Relaxed structures: Ga3AlN4

Biaxial strain was applied to Ga3AlN4 in the (001) plane. Positive strain is tensile. Indices refer to the conventional cell of the ordered crystal (Pm). On the hexagonal axes of the simpler crystal in which Al and Ga aren't told apart, (001) is of the type {10-10}. The atoms and the rest of the lattice relaxed, so that the only stress is the imposed one.

Ga3AlN4 (Pm), -1% biaxial strain in the (001) plane, relaxed in PBE (VASP):
{"group": "Pm", "cell": {"a": 5.142, "b": 3.163, "c": 5.566, "beta": 90.03}, "sites": [["Al", "1a", 0.5027, 0, 0.667], ["Ga", "1a", 0.0014, 0, 0.3357], ["Ga", "1b", 0.0014, 0.5, 0.8318], ["Ga", "1b", 0.5021, 0.5, 0.1657], ["N", "1a", 0.1335, 0, 0.6658], ["N", "1a", 0.6201, 0, 0.3428], ["N", "1b", 0.1211, 0.5, 0.1645], ["N", "1b", 0.6179, 0.5, 0.8267]]}

Ga3AlN4 (Pm), -2% biaxial strain in the (001) plane, relaxed in PBE (VASP):
{"group": "Pm", "cell": {"a": 5.09, "b": 3.131, "c": 5.601, "beta": 90.02}, "sites": [["Al", "1a", 0.5033, 0, 0.6667], ["Ga", "1a", 0.0021, 0, 0.3362], ["Ga", "1b", 0.0021, 0.5, 0.8323], ["Ga", "1b", 0.503, 0.5, 0.1652], ["N", "1a", 0.1326, 0, 0.6642], ["N", "1a", 0.6193, 0, 0.3443], ["N", "1b", 0.1204, 0.5, 0.1629], ["N", "1b", 0.6172, 0.5, 0.8283]]}

Ga3AlN4 (Pm), -3% biaxial strain in the (001) plane, relaxed in PBE (VASP):
{"group": "Pm", "cell": {"a": 5.038, "b": 3.1, "c": 5.638, "beta": 90.01}, "sites": [["Al", "1a", 0.5041, 0, 0.6662], ["Ga", "1a", 0.003, 0, 0.3368], ["Ga", "1b", 0.0029, 0.5, 0.833], ["Ga", "1b", 0.504, 0.5, 0.1645], ["N", "1a", 0.1317, 0, 0.6625], ["N", "1a", 0.6183, 0, 0.3458], ["N", "1b", 0.1196, 0.5, 0.1612], ["N", "1b", 0.6164, 0.5, 0.8299]]}

Ga3AlN4 (Pm), -3% biaxial strain in the (001) plane, other dimensions held, relaxed in PBE (VASP):
{"group": "Pm", "cell": {"a": 5.038, "b": 3.1, "c": 5.532, "beta": 90.04}, "sites": [["Al", "1a", 0.5035, 0, 0.6667], ["Ga", "1a", 0.0021, 0, 0.3363], ["Ga", "1b", 0.0019, 0.5, 0.8323], ["Ga", "1b", 0.5031, 0.5, 0.165], ["N", "1a", 0.1327, 0, 0.6643], ["N", "1a", 0.6192, 0, 0.3442], ["N", "1b", 0.1203, 0.5, 0.1629], ["N", "1b", 0.6171, 0.5, 0.8283]]}
